Relaxed structures: In4SbAs3

The amount of Cd in In4SbAs3 was varied, by putting it in place of one In atom in cells of 32, 16 and 8 atoms. In each cell the atoms and the lattice relaxed.

Cd substituting for In in In4SbAs3 (P-43m), 6.25% Cd, relaxed in PBEsol (VASP):
{"group": "R3m", "cell": {"a": 17.556, "c": 10.692}, "sites": [["As", "9b", 0.0833, 0.1665, 0.4191], ["As", "9b", 0.1661, 0.083, 0.085], ["As", "18c", 0.0003, 0.2496, 0.7499], ["Cd", "3a", 0, 0, 0.4859], ["In", "9b", 0.0003, 0.5001, 0.4913], ["In", "9b", 0.081, 0.162, 0.1718], ["In", "9b", 0.1705, 0.0852, 0.8359], ["In", "18c", 0.007, 0.2535, 0.5013], ["Sb", "3a", 0, 0, 0.7446], ["Sb", "9b", 0.1672, 0.3343, 0.0842]]}

Cd substituting for In in In4SbAs3 (P-43m), 12.5% Cd, relaxed in PBEsol (VASP):
{"group": "R3m", "cell": {"a": 8.78, "c": 21.309}, "sites": [["As", "9b", 0.0005, 0.5002, 0.8744], ["As", "9b", 0.1671, 0.3342, 0.7073], ["Cd", "3a", 0, 0, 0.0082], ["In", "3a", 0, 0, 0.5034], ["In", "9b", 0.1704, 0.3408, 0.8314], ["In", "9b", 0.1741, 0.3482, 0.3325], ["Sb", "3a", 0, 0, 0.3732], ["Sb", "3a", 0, 0, 0.8785]]}

Cd substituting for In in In4SbAs3 (P-43m), 25% Cd, relaxed in PBEsol (VASP):
{"group": "R3m", "cell": {"a": 8.824, "c": 10.452}, "sites": [["As", "9b", 0.1668, 0.3336, 0.588], ["Cd", "3a", 0, 0, 0.983], ["In", "9b", 0.173, 0.346, 0.3346], ["Sb", "3a", 0, 0, 0.2491]]}
